Relaxed structures: Nb6AgHg3

In Nb6AgHg3, every Hg atom was replaced by Mg, Pd or Au. Each began in the structure of Nb6AgHg3, and the atoms and the lattice relaxed within its symmetry.

Nb6AgHg3 (Amm2), relaxed in r2SCAN+SOC:
{"group": "Amm2", "cell": {"a": 4.819, "b": 4.819, "c": 16.073}, "sites": [["Ag", "2b", 0.5, 0, 0.3016], ["Hg", "2a", 0, 0, 0.1986], ["Hg", "2a", 0, 0, 0.8031], ["Hg", "2b", 0.5, 0, 0.6982], ["Nb", "2a", 0, 0, 0.4095], ["Nb", "2a", 0, 0, 0.5903], ["Nb", "2a", 0, 0, 0], ["Nb", "2b", 0.5, 0, 0.089], ["Nb", "2b", 0.5, 0, 0.4995], ["Nb", "2b", 0.5, 0, 0.9102]]}

Nb6AgHg3 (Amm2), relaxed in HSEsol+SOC:
{"group": "Amm2", "cell": {"a": 4.764, "b": 4.763, "c": 15.909}, "sites": [["Ag", "2b", 0.5, 0, 0.301], ["Hg", "2a", 0, 0, 0.1988], ["Hg", "2a", 0, 0, 0.8024], ["Hg", "2b", 0.5, 0, 0.6986], ["Nb", "2a", 0, 0, 0], ["Nb", "2a", 0, 0, 0.4098], ["Nb", "2a", 0, 0, 0.5902], ["Nb", "2b", 0.5, 0, 0.089], ["Nb", "2b", 0.5, 0, 0.4996], ["Nb", "2b", 0.5, 0, 0.9105]]}

Nb6Mg3Ag (Amm2), relaxed in PBEsol:
{"group": "Amm2", "cell": {"a": 4.725, "b": 4.725, "c": 16.531}, "sites": [["Ag", "2b", 0.5, 0, 0.6981], ["Mg", "2a", 0, 0, 0.1954], ["Mg", "2a", 0, 0, 0.8005], ["Mg", "2b", 0.5, 0, 0.3007], ["Nb", "2a", 0, 0, 0.0014], ["Nb", "2a", 0, 0, 0.415], ["Nb", "2a", 0, 0, 0.5872], ["Nb", "2b", 0.5, 0, 0.0872], ["Nb", "2b", 0.5, 0, 0.5001], ["Nb", "2b", 0.5, 0, 0.9145]]}

Nb6Mg3Ag (Amm2), relaxed in r2SCAN+SOC:
{"group": "Amm2", "cell": {"a": 4.772, "b": 4.769, "c": 16.626}, "sites": [["Ag", "2b", 0.5, 0, 0.301], ["Mg", "2a", 0, 0, 0.1999], ["Mg", "2a", 0, 0, 0.804], ["Mg", "2b", 0.5, 0, 0.6998], ["Nb", "2a", 0, 0, 0.413], ["Nb", "2a", 0, 0, 0.5851], ["Nb", "2a", 0, 0, 0.9987], ["Nb", "2b", 0.5, 0, 0.0855], ["Nb", "2b", 0.5, 0, 0.5001], ["Nb", "2b", 0.5, 0, 0.913]]}

Nb6Mg3Ag (Amm2), relaxed in HSE06:
{"group": "Amm2", "cell": {"a": 4.763, "b": 4.761, "c": 16.699}, "sites": [["Ag", "2b", 0.5, 0, 0.3014], ["Mg", "2a", 0, 0, 0.1989], ["Mg", "2a", 0, 0, 0.8046], ["Mg", "2b", 0.5, 0, 0.6986], ["Nb", "2a", 0, 0, 0.4148], ["Nb", "2a", 0, 0, 0.5839], ["Nb", "2a", 0, 0, 0.9989], ["Nb", "2b", 0.5, 0, 0.0841], ["Nb", "2b", 0.5, 0, 0.5001], ["Nb", "2b", 0.5, 0, 0.9148]]}

Nb6Mg3Ag (Amm2), relaxed in HSEsol+SOC:
{"group": "Amm2", "cell": {"a": 4.728, "b": 4.725, "c": 16.547}, "sites": [["Ag", "2b", 0.5, 0, 0.3018], ["Mg", "2a", 0, 0, 0.1993], ["Mg", "2a", 0, 0, 0.8046], ["Mg", "2b", 0.5, 0, 0.6991], ["Nb", "2a", 0, 0, 0.4141], ["Nb", "2a", 0, 0, 0.584], ["Nb", "2a", 0, 0, 0.9987], ["Nb", "2b", 0.5, 0, 0.0844], ["Nb", "2b", 0.5, 0, 0.4999], ["Nb", "2b", 0.5, 0, 0.9141]]}

Nb6AgPd3 (Amm2), relaxed in PBEsol:
{"group": "Amm2", "cell": {"a": 4.659, "b": 4.659, "c": 15.263}, "sites": [["Ag", "2b", 0.5, 0, 0.7048], ["Nb", "2a", 0, 0, 0.3942], ["Nb", "2a", 0, 0, 0.6016], ["Nb", "2a", 0, 0, 0.9989], ["Nb", "2b", 0.5, 0, 0.1016], ["Nb", "2b", 0.5, 0, 0.5012], ["Nb", "2b", 0.5, 0, 0.8972], ["Pd", "2a", 0, 0, 0.1974], ["Pd", "2a", 0, 0, 0.8009], ["Pd", "2b", 0.5, 0, 0.3022]]}

Nb6AgPd3 (Amm2), relaxed in r2SCAN+SOC:
{"group": "Amm2", "cell": {"a": 4.683, "b": 4.686, "c": 15.489}, "sites": [["Ag", "2b", 0.5, 0, 0.7052], ["Nb", "2a", 0, 0, 0.394], ["Nb", "2a", 0, 0, 0.6016], ["Nb", "2a", 0, 0, 0.9987], ["Nb", "2b", 0.5, 0, 0.1015], ["Nb", "2b", 0.5, 0, 0.5014], ["Nb", "2b", 0.5, 0, 0.897], ["Pd", "2a", 0, 0, 0.1967], ["Pd", "2a", 0, 0, 0.8013], ["Pd", "2b", 0.5, 0, 0.3027]]}

Nb6AgPd3 (Amm2), relaxed in HSE06:
{"group": "Amm2", "cell": {"a": 4.654, "b": 4.658, "c": 15.581}, "sites": [["Ag", "2b", 0.5, 0, 0.7051], ["Nb", "2a", 0, 0, 0.3947], ["Nb", "2a", 0, 0, 0.6007], ["Nb", "2a", 0, 0, 0.9984], ["Nb", "2b", 0.5, 0, 0.1005], ["Nb", "2b", 0.5, 0, 0.5015], ["Nb", "2b", 0.5, 0, 0.8975], ["Pd", "2a", 0, 0, 0.1957], ["Pd", "2a", 0, 0, 0.8021], ["Pd", "2b", 0.5, 0, 0.3038]]}

Nb6AgPd3 (Amm2), relaxed in HSEsol+SOC:
{"group": "Amm2", "cell": {"a": 4.625, "b": 4.629, "c": 15.389}, "sites": [["Ag", "2b", 0.5, 0, 0.7052], ["Nb", "2a", 0, 0, 0.3939], ["Nb", "2a", 0, 0, 0.6018], ["Nb", "2a", 0, 0, 0.9985], ["Nb", "2b", 0.5, 0, 0.1016], ["Nb", "2b", 0.5, 0, 0.5016], ["Nb", "2b", 0.5, 0, 0.8968], ["Pd", "2a", 0, 0, 0.1965], ["Pd", "2a", 0, 0, 0.8013], ["Pd", "2b", 0.5, 0, 0.3029]]}

Nb6AgAu3 (Amm2), relaxed in PBEsol:
{"group": "Amm2", "cell": {"a": 4.755, "b": 4.754, "c": 15.25}, "sites": [["Ag", "2b", 0.5, 0, 0.2975], ["Au", "2a", 0, 0, 0.2002], ["Au", "2a", 0, 0, 0.8013], ["Au", "2b", 0.5, 0, 0.6997], ["Nb", "2a", 0, 0, 0.0006], ["Nb", "2a", 0, 0, 0.4005], ["Nb", "2a", 0, 0, 0.6013], ["Nb", "2b", 0.5, 0, 0.0988], ["Nb", "2b", 0.5, 0, 0.4991], ["Nb", "2b", 0.5, 0, 0.901]]}

Nb6AgAu3 (Amm2), relaxed in r2SCAN+SOC:
{"group": "Amm2", "cell": {"a": 4.79, "b": 4.792, "c": 15.356}, "sites": [["Ag", "2b", 0.5, 0, 0.7029], ["Au", "2a", 0, 0, 0.1985], ["Au", "2a", 0, 0, 0.7998], ["Au", "2b", 0.5, 0, 0.3006], ["Nb", "2a", 0, 0, 0.398], ["Nb", "2a", 0, 0, 0.5997], ["Nb", "2a", 0, 0, 0.9993], ["Nb", "2b", 0.5, 0, 0.0991], ["Nb", "2b", 0.5, 0, 0.5009], ["Nb", "2b", 0.5, 0, 0.9011]]}

Nb6AgAu3 (Amm2), relaxed in HSE06:
{"group": "Amm2", "cell": {"a": 4.773, "b": 4.774, "c": 15.393}, "sites": [["Ag", "2b", 0.5, 0, 0.7024], ["Au", "2a", 0, 0, 0.1985], ["Au", "2a", 0, 0, 0.8002], ["Au", "2b", 0.5, 0, 0.3008], ["Nb", "2a", 0, 0, 0.3993], ["Nb", "2a", 0, 0, 0.5986], ["Nb", "2a", 0, 0, 0.9994], ["Nb", "2b", 0.5, 0, 0.0978], ["Nb", "2b", 0.5, 0, 0.5008], ["Nb", "2b", 0.5, 0, 0.9024]]}

Nb6AgAu3 (Amm2), relaxed in HSEsol+SOC:
{"group": "Amm2", "cell": {"a": 4.738, "b": 4.739, "c": 15.207}, "sites": [["Ag", "2b", 0.5, 0, 0.7029], ["Au", "2a", 0, 0, 0.1991], ["Au", "2a", 0, 0, 0.7995], ["Au", "2b", 0.5, 0, 0.3003], ["Nb", "2a", 0, 0, 0.3981], ["Nb", "2a", 0, 0, 0.5996], ["Nb", "2a", 0, 0, 0.9994], ["Nb", "2b", 0.5, 0, 0.099], ["Nb", "2b", 0.5, 0, 0.5009], ["Nb", "2b", 0.5, 0, 0.9012]]}

Nb6Mg3Ag (Amm2), held on the lattice of Nb6AgHg3, relaxed in r2SCAN:
{"group": "Amm2", "cell": {"a": 4.813, "b": 4.813, "c": 16.218}, "sites": [["Ag", "2b", 0.5, 0, 0.2997], ["Mg", "2a", 0, 0, 0.2004], ["Mg", "2a", 0, 0, 0.8032], ["Mg", "2b", 0.5, 0, 0.7003], ["Nb", "2a", 0, 0, 0.4121], ["Nb", "2a", 0, 0, 0.5863], ["Nb", "2a", 0, 0, 0.9989], ["Nb", "2b", 0.5, 0, 0.0868], ["Nb", "2b", 0.5, 0, 0.5002], ["Nb", "2b", 0.5, 0, 0.9121]]}

Nb6Mg3Ag (Amm2), held on the lattice of Nb6AgHg3, relaxed in PBEsol:
{"group": "Amm2", "cell": {"a": 4.775, "b": 4.775, "c": 16.008}, "sites": [["Ag", "2b", 0.5, 0, 0.6999], ["Mg", "2a", 0, 0, 0.1964], ["Mg", "2a", 0, 0, 0.7998], ["Mg", "2b", 0.5, 0, 0.2999], ["Nb", "2a", 0, 0, 0.0011], ["Nb", "2a", 0, 0, 0.4134], ["Nb", "2a", 0, 0, 0.5884], ["Nb", "2b", 0.5, 0, 0.0884], ["Nb", "2b", 0.5, 0, 0.4999], ["Nb", "2b", 0.5, 0, 0.9127]]}

Nb6Mg3Ag (Amm2), held on the lattice of Nb6AgHg3, relaxed in r2SCAN+SOC:
{"group": "Amm2", "cell": {"a": 4.82, "b": 4.818, "c": 16.073}, "sites": [["Ag", "2b", 0.5, 0, 0.2992], ["Mg", "2a", 0, 0, 0.2006], ["Mg", "2a", 0, 0, 0.8029], ["Mg", "2b", 0.5, 0, 0.7006], ["Nb", "2a", 0, 0, 0.4116], ["Nb", "2a", 0, 0, 0.5868], ["Nb", "2a", 0, 0, 0.999], ["Nb", "2b", 0.5, 0, 0.0874], ["Nb", "2b", 0.5, 0, 0.5003], ["Nb", "2b", 0.5, 0, 0.9116]]}

Nb6Mg3Ag (Amm2), held on the lattice of Nb6AgHg3, relaxed in HSE06:
{"group": "Amm2", "cell": {"a": 4.79, "b": 4.789, "c": 16.3}, "sites": [["Ag", "2b", 0.5, 0, 0.3], ["Mg", "2a", 0, 0, 0.1995], ["Mg", "2a", 0, 0, 0.8038], ["Mg", "2b", 0.5, 0, 0.6993], ["Nb", "2a", 0, 0, 0.4136], ["Nb", "2a", 0, 0, 0.5853], ["Nb", "2a", 0, 0, 0.999], ["Nb", "2b", 0.5, 0, 0.0855], ["Nb", "2b", 0.5, 0, 0.5003], ["Nb", "2b", 0.5, 0, 0.9136]]}

Nb6Mg3Ag (Amm2), held on the lattice of Nb6AgHg3, relaxed in HSEsol+SOC:
{"group": "Amm2", "cell": {"a": 4.763, "b": 4.762, "c": 15.912}, "sites": [["Ag", "2b", 0.5, 0, 0.2994], ["Mg", "2a", 0, 0, 0.2003], ["Mg", "2a", 0, 0, 0.8033], ["Mg", "2b", 0.5, 0, 0.7001], ["Nb", "2a", 0, 0, 0.4123], ["Nb", "2a", 0, 0, 0.5862], ["Nb", "2a", 0, 0, 0.9991], ["Nb", "2b", 0.5, 0, 0.0868], ["Nb", "2b", 0.5, 0, 0.5002], ["Nb", "2b", 0.5, 0, 0.9123]]}
